Relaxed structures: InAs

The amount of Al in InAs was varied, by putting it in place of one In atom in cells of 36, 16 and 8 atoms. In each cell the atoms and the lattice relaxed.

Al substituting for In in InAs (P63mc), 5.56% Al, relaxed in HSE06:
{"group": "R3m", "cell": {"a": 12.881, "c": 21.137}, "sites": [["Al", "3a", 0, 0, 0.1112], ["As", "3a", 0, 0, 0.32], ["As", "3a", 0, 0, 0.6526], ["As", "3a", 0, 0, 0.993], ["As", "9b", 0.1055, 0.211, 0.1501], ["As", "9b", 0.1105, 0.5553, 0.1526], ["As", "9b", 0.1107, 0.2214, 0.8206], ["As", "18c", 0.0004, 0.3344, 0.9857], ["In", "3a", 0, 0, 0.4448], ["In", "3a", 0, 0, 0.7774], ["In", "9b", 0.1101, 0.2203, 0.2758], ["In", "9b", 0.1101, 0.2203, 0.9461], ["In", "9b", 0.1109, 0.5555, 0.2776], ["In", "18c", 0.002, 0.3348, 0.7777]]}

Al substituting for In in InAs (P63mc), 5.56% Al, relaxed in PBEsol:
{"group": "R3m", "cell": {"a": 12.838, "c": 21.118}, "sites": [["Al", "3a", 0, 0, 0.1112], ["As", "3a", 0, 0, 0.3201], ["As", "3a", 0, 0, 0.6527], ["As", "3a", 0, 0, 0.9931], ["As", "9b", 0.1056, 0.2112, 0.1502], ["As", "9b", 0.1105, 0.5553, 0.1528], ["As", "9b", 0.1107, 0.2214, 0.8208], ["As", "18c", 0.0004, 0.3345, 0.9859], ["In", "3a", 0, 0, 0.4447], ["In", "3a", 0, 0, 0.7772], ["In", "9b", 0.1101, 0.2202, 0.946], ["In", "9b", 0.1101, 0.2203, 0.2755], ["In", "9b", 0.1108, 0.5554, 0.2775], ["In", "18c", 0.0019, 0.3347, 0.7776]]}

Al substituting for In in InAs (P63mc), 5.56% Al, relaxed in r2SCAN:
{"group": "R3m", "cell": {"a": 12.876, "c": 21.153}, "sites": [["Al", "3a", 0, 0, 0.4444], ["As", "3a", 0, 0, 0.3265], ["As", "3a", 0, 0, 0.6533], ["As", "3a", 0, 0, 0.986], ["As", "9b", 0.1053, 0.2106, 0.4834], ["As", "9b", 0.1105, 0.5553, 0.486], ["As", "9b", 0.1107, 0.2214, 0.154], ["As", "18c", 0.0004, 0.3345, 0.3191], ["In", "3a", 0, 0, 0.1107], ["In", "3a", 0, 0, 0.7781], ["In", "9b", 0.1101, 0.2202, 0.2794], ["In", "9b", 0.1101, 0.2202, 0.609], ["In", "9b", 0.1109, 0.5554, 0.6109], ["In", "18c", 0.002, 0.3348, 0.111]]}

Al substituting for In in InAs (P63mc), 12.5% Al, relaxed in HSE06:
16
Lattice="-4.2711 -0.0023 7.0152 4.2711 -0.0023 7.0152 4.2711 7.3991 -0.0024" pbc="T T T"
As 2.136 6.147 2.5
As 0.019 2.472 2.645
In 4.268 4.951 3.517
In 2.136 1.214 3.567
As -2.136 1.223 6.093
As 2.136 1.127 6.216
As -0.087 4.987 6.172
As 4.358 4.987 6.172
In -0.015 2.467 7.016
In 4.286 2.467 7.016
In 2.136 6.167 7.009
Al 6.407 6.157 7.013
As 2.136 6.167 9.637
As -0.019 2.469 9.66
In 2.136 1.209 10.467
In 4.274 4.948 10.532

Al substituting for In in InAs (P63mc), 12.5% Al, relaxed in PBEsol:
16
Lattice="-4.2557 -0.0019 6.9993 4.2557 -0.0019 6.9993 4.2557 7.3728 -0.002" pbc="T T T"
As 2.128 6.122 2.493
As 0.02 2.464 2.637
In 4.252 4.934 3.513
In 2.128 1.21 3.564
As -2.128 1.218 6.074
As 2.128 1.124 6.205
As -0.086 4.97 6.157
As 4.342 4.97 6.157
In -0.016 2.459 7.001
In 4.272 2.459 7.001
In 2.128 6.146 6.995
Al 6.384 6.134 6.998
As -0.02 2.462 9.636
As 2.128 6.146 9.615
In 2.128 1.204 10.44
In 4.259 4.932 10.512

Al substituting for In in InAs (P63mc), 12.5% Al, relaxed in r2SCAN:
16
Lattice="-4.2692 -0.0025 7.0203 4.2692 -0.0025 7.0203 4.2692 7.3961 -0.0027" pbc="T T T"
As 2.135 6.144 2.497
As 0.019 2.471 2.646
In 4.266 4.949 3.521
In 2.135 1.213 3.571
As -2.135 1.221 6.096
As 2.135 1.122 6.221
As -0.09 4.987 6.176
As 4.359 4.987 6.176
In -0.015 2.466 7.022
In 4.284 2.466 7.022
In 2.135 6.164 7.014
Al 6.404 6.154 7.02
As 2.135 6.164 9.642
As -0.019 2.468 9.666
In 2.135 1.208 10.475
In 4.273 4.947 10.541

Al substituting for In in InAs (P63mc), 25% Al, relaxed in HSE06:
8
Lattice="4.2336 0 0 -2.1168 -3.6664 0 0 0 -13.9287" pbc="T T T"
In 2.117 -1.222 -13.922
As 2.117 -1.222 -11.28
In 0 -2.444 -10.345
As 0 -2.444 -7.69
Al 2.117 -1.222 -6.964
As 2.117 -1.222 -4.498
In 0 -2.444 -3.563
As 0 -2.444 -0.923

Al substituting for In in InAs (P63mc), 25% Al, relaxed in PBEsol:
8
Lattice="4.2196 0 0 -2.1098 -3.6543 0 0 0 -13.8837" pbc="T T T"
In 2.11 -1.218 -13.875
As 2.11 -1.218 -11.244
In 0 -2.436 -10.31
As 0 -2.436 -7.663
Al 2.11 -1.218 -6.948
As 2.11 -1.218 -4.485
In 0 -2.436 -3.55
As 0 -2.436 -0.92

Al substituting for In in InAs (P63mc), 25% Al, relaxed in r2SCAN:
8
Lattice="4.2309 0 0 -2.1155 -3.6641 0 0 0 -13.9409" pbc="T T T"
In 2.115 -1.221 -13.933
As 2.115 -1.221 -11.292
In 0 -2.443 -10.352
As 0 -2.443 -7.695
Al 2.115 -1.221 -6.97
As 2.115 -1.221 -4.507
In 0 -2.443 -3.565
As 0 -2.443 -0.926
